Relaxed structures: Hg4Zn3Se2Te5

In Hg4Zn3Se2Te5, every Zn atom was replaced by Be, Mg or Cd. Each began in the structure of Hg4Zn3Se2Te5, and the atoms and the lattice relaxed within its symmetry.

Hg4Zn3Se2Te5 (R3m), relaxed in PBE0+SOC (our DFT code):
{"group": "R3m", "cell": {"a": 4.422, "c": 75.949}, "sites": [["Hg", "3a", 0, 0, 0.1415], ["Hg", "3a", 0, 0, 0.4285], ["Hg", "3a", 0, 0, 0.8592], ["Hg", "3a", 0, 0, 0.9976], ["Se", "3a", 0, 0, 0.1067], ["Se", "3a", 0, 0, 0.2504], ["Te", "3a", 0, 0, 0.3914], ["Te", "3a", 0, 0, 0.5403], ["Te", "3a", 0, 0, 0.6789], ["Te", "3a", 0, 0, 0.8225], ["Te", "3a", 0, 0, 0.9608], ["Zn", "3a", 0, 0, 0.283], ["Zn", "3a", 0, 0, 0.5752], ["Zn", "3a", 0, 0, 0.7138]]}

Hg4Be3Se2Te5 (R3m), unstable to distortion according to a learned potential, relaxed in HSE06 (our DFT code):
{"group": "R3m", "cell": {"a": 4.265, "c": 74.512}, "sites": [["Be", "3a", 0, 0, 0.2882], ["Be", "3a", 0, 0, 0.4226], ["Be", "3a", 0, 0, 0.7181], ["Hg", "3a", 0, 0, 0.0043], ["Hg", "3a", 0, 0, 0.1383], ["Hg", "3a", 0, 0, 0.5745], ["Hg", "3a", 0, 0, 0.8589], ["Se", "3a", 0, 0, 0.7477], ["Se", "3a", 0, 0, 0.8939], ["Te", "3a", 0, 0, 0.0414], ["Te", "3a", 0, 0, 0.1752], ["Te", "3a", 0, 0, 0.3205], ["Te", "3a", 0, 0, 0.4546], ["Te", "3a", 0, 0, 0.612]]}

Hg4Be3Se2Te5 (R3m), unstable to distortion according to a learned potential, relaxed in PBE0+SOC (our DFT code):
{"group": "R3m", "cell": {"a": 4.256, "c": 74.288}, "sites": [["Be", "3a", 0, 0, 0.2881], ["Be", "3a", 0, 0, 0.4227], ["Be", "3a", 0, 0, 0.718], ["Hg", "3a", 0, 0, 0.0042], ["Hg", "3a", 0, 0, 0.1384], ["Hg", "3a", 0, 0, 0.5744], ["Hg", "3a", 0, 0, 0.8589], ["Se", "3a", 0, 0, 0.7478], ["Se", "3a", 0, 0, 0.8939], ["Te", "3a", 0, 0, 0.0413], ["Te", "3a", 0, 0, 0.1753], ["Te", "3a", 0, 0, 0.3205], ["Te", "3a", 0, 0, 0.4548], ["Te", "3a", 0, 0, 0.6118]]}

Hg4Mg3Se2Te5 (R3m), relaxed in HSE06 (our DFT code):
{"group": "R3m", "cell": {"a": 4.532, "c": 77.256}, "sites": [["Hg", "3a", 0, 0, 0.142], ["Hg", "3a", 0, 0, 0.4301], ["Hg", "3a", 0, 0, 0.8581], ["Hg", "3a", 0, 0, 0.9984], ["Mg", "3a", 0, 0, 0.2829], ["Mg", "3a", 0, 0, 0.5743], ["Mg", "3a", 0, 0, 0.7147], ["Se", "3a", 0, 0, 0.1072], ["Se", "3a", 0, 0, 0.2495], ["Te", "3a", 0, 0, 0.3933], ["Te", "3a", 0, 0, 0.538], ["Te", "3a", 0, 0, 0.6784], ["Te", "3a", 0, 0, 0.8216], ["Te", "3a", 0, 0, 0.9617]]}

Hg4Mg3Se2Te5 (R3m), relaxed in PBE0+SOC (our DFT code):
{"group": "R3m", "cell": {"a": 4.52, "c": 77.088}, "sites": [["Hg", "3a", 0, 0, 0.0016], ["Hg", "3a", 0, 0, 0.142], ["Hg", "3a", 0, 0, 0.5697], ["Hg", "3a", 0, 0, 0.858], ["Mg", "3a", 0, 0, 0.2853], ["Mg", "3a", 0, 0, 0.4259], ["Mg", "3a", 0, 0, 0.7171], ["Se", "3a", 0, 0, 0.7506], ["Se", "3a", 0, 0, 0.8927], ["Te", "3a", 0, 0, 0.0381], ["Te", "3a", 0, 0, 0.1785], ["Te", "3a", 0, 0, 0.3217], ["Te", "3a", 0, 0, 0.4622], ["Te", "3a", 0, 0, 0.6065]]}

Hg4Cd3Se2Te5 (R3m), relaxed in BEEF-vdW (VASP):
{"group": "R3m", "cell": {"a": 4.673, "c": 79.886}, "sites": [["Cd", "3a", 0, 0, 0.2853], ["Cd", "3a", 0, 0, 0.4265], ["Cd", "3a", 0, 0, 0.7166], ["Hg", "3a", 0, 0, 0.0011], ["Hg", "3a", 0, 0, 0.1426], ["Hg", "3a", 0, 0, 0.5695], ["Hg", "3a", 0, 0, 0.8584], ["Se", "3a", 0, 0, 0.7506], ["Se", "3a", 0, 0, 0.8927], ["Te", "3a", 0, 0, 0.0375], ["Te", "3a", 0, 0, 0.1788], ["Te", "3a", 0, 0, 0.3214], ["Te", "3a", 0, 0, 0.4629], ["Te", "3a", 0, 0, 0.6061]]}

Hg4Cd3Se2Te5 (R3m), relaxed in HSE06 (our DFT code):
{"group": "R3m", "cell": {"a": 4.564, "c": 78.1}, "sites": [["Cd", "3a", 0, 0, 0.2834], ["Cd", "3a", 0, 0, 0.573], ["Cd", "3a", 0, 0, 0.7149], ["Hg", "3a", 0, 0, 0.1417], ["Hg", "3a", 0, 0, 0.4307], ["Hg", "3a", 0, 0, 0.8571], ["Hg", "3a", 0, 0, 0.9991], ["Se", "3a", 0, 0, 0.1074], ["Se", "3a", 0, 0, 0.2493], ["Te", "3a", 0, 0, 0.3943], ["Te", "3a", 0, 0, 0.5366], ["Te", "3a", 0, 0, 0.6786], ["Te", "3a", 0, 0, 0.821], ["Te", "3a", 0, 0, 0.9629]]}

Hg4Cd3Se2Te5 (R3m), relaxed in PBE0+SOC (our DFT code):
{"group": "R3m", "cell": {"a": 4.55, "c": 77.907}, "sites": [["Cd", "3a", 0, 0, 0.285], ["Cd", "3a", 0, 0, 0.4271], ["Cd", "3a", 0, 0, 0.7166], ["Hg", "3a", 0, 0, 0.0009], ["Hg", "3a", 0, 0, 0.143], ["Hg", "3a", 0, 0, 0.5692], ["Hg", "3a", 0, 0, 0.8583], ["Se", "3a", 0, 0, 0.7507], ["Se", "3a", 0, 0, 0.8926], ["Te", "3a", 0, 0, 0.037], ["Te", "3a", 0, 0, 0.1791], ["Te", "3a", 0, 0, 0.3214], ["Te", "3a", 0, 0, 0.4635], ["Te", "3a", 0, 0, 0.6055]]}

Hg4Cd3Se2Te5 (R3m), held on the lattice of Hg4Zn3Se2Te5, relaxed in HSE06 (our DFT code):
{"group": "R3m", "cell": {"a": 4.434, "c": 76.161}, "sites": [["Cd", "3a", 0, 0, 0.2832], ["Cd", "3a", 0, 0, 0.5733], ["Cd", "3a", 0, 0, 0.7149], ["Hg", "3a", 0, 0, 0.1416], ["Hg", "3a", 0, 0, 0.4309], ["Hg", "3a", 0, 0, 0.8571], ["Hg", "3a", 0, 0, 0.9989], ["Se", "3a", 0, 0, 0.1072], ["Se", "3a", 0, 0, 0.2491], ["Te", "3a", 0, 0, 0.3945], ["Te", "3a", 0, 0, 0.5369], ["Te", "3a", 0, 0, 0.6787], ["Te", "3a", 0, 0, 0.8211], ["Te", "3a", 0, 0, 0.9628]]}

Hg4Cd3Se2Te5 (R3m), held on the lattice of Hg4Zn3Se2Te5, relaxed in PBE0+SOC (our DFT code):
{"group": "R3m", "cell": {"a": 4.422, "c": 75.941}, "sites": [["Cd", "3a", 0, 0, 0.2851], ["Cd", "3a", 0, 0, 0.4268], ["Cd", "3a", 0, 0, 0.7168], ["Hg", "3a", 0, 0, 0.001], ["Hg", "3a", 0, 0, 0.1429], ["Hg", "3a", 0, 0, 0.569], ["Hg", "3a", 0, 0, 0.8584], ["Se", "3a", 0, 0, 0.751], ["Se", "3a", 0, 0, 0.8928], ["Te", "3a", 0, 0, 0.0371], ["Te", "3a", 0, 0, 0.179], ["Te", "3a", 0, 0, 0.3213], ["Te", "3a", 0, 0, 0.4633], ["Te", "3a", 0, 0, 0.6054]]}
